Crystal record: Pb3S2BrCl (Cm)

This crystal was built from Pb3S2Br2 (C2/m) by replacing 50% of the Br by Cl in an ordered pattern.

Structure relaxed by r2SCAN in our DFT code. Also run on that structure: the hybrid HSE06 (our DFT code). Relaxed separately: PBEsol (our DFT code).

Computing times, on virtual CPUs of a shared AMD EPYC server
Method | k-points | One run
r2SCAN (our DFT code) | 7×7×4 | 1.7 min on 1 CPU
PBEsol (our DFT code) | 7×7×4 | 51 s on 1 CPU
rSCAN (VASP) | 7×7×4 | not given
mBEEF (VASP) | 7×7×4 | not given
HSE06 (our DFT code) | 4×4×2 | 64 s on 1 CPU
DD-r2SCANH (our DFT code) | 4×4×2 | 1.8 min on 1 CPU
One run is the wall time to compute the 7-atom cell from scratch, at fixed geometry with those k-points, plus any analysis of its bands, orbitals and charges, which differs between methods. One run of DD-r2SCANH (our DFT code) leaves out the run for its permittivity.

Spin-orbit coupling is left out of the properties listed below, though the crystal holds Pb. The formation energy's elemental references include the Br2 molecule and the S8 molecule.

The crystal is monoclinic (Cm). Its primitive cell in JSON:
{"lattice_angstrom": [[6.9874, -2.1084, -0.093], [6.9874, 2.1084, -0.093], [-1.5871, 0.0, 7.8124]], "species": ["S", "S", "Cl", "Br", "Pb", "Pb", "Pb"], "fractional": [[0.3643, 0.3643, 0.0805], [0.6309, 0.6309, 0.9182], [0.1363, 0.1363, 0.3422], [0.8729, 0.8729, 0.6512], [0.0004, 0.0004, 0.0081], [0.2309, 0.2309, 0.7708], [0.7643, 0.7643, 0.2291]]}

Property | r2SCAN | HSE06 | PBEsol
Band gap (eV) | 1.80 | 2.08 | 1.28
Formation energy (eV/atom) | −0.932 | n/a | −0.776
Volume per atom (Å³) | 32.79 | n/a | 31.45
Mean static permittivity | 44.2 | n/a | n/a

In r2SCAN the gap is direct; the valence edge is mainly S p and Pb s; the conduction edge is mainly Pb p. Local-orbital LDA in the program CP2K disagrees on the volume per atom, giving 28.87 Å³.

At 0 K, r2SCAN finds no imaginary vibration at the zone centre, though local-orbital LDA in the program CP2K finds almost no stiffness against one strain.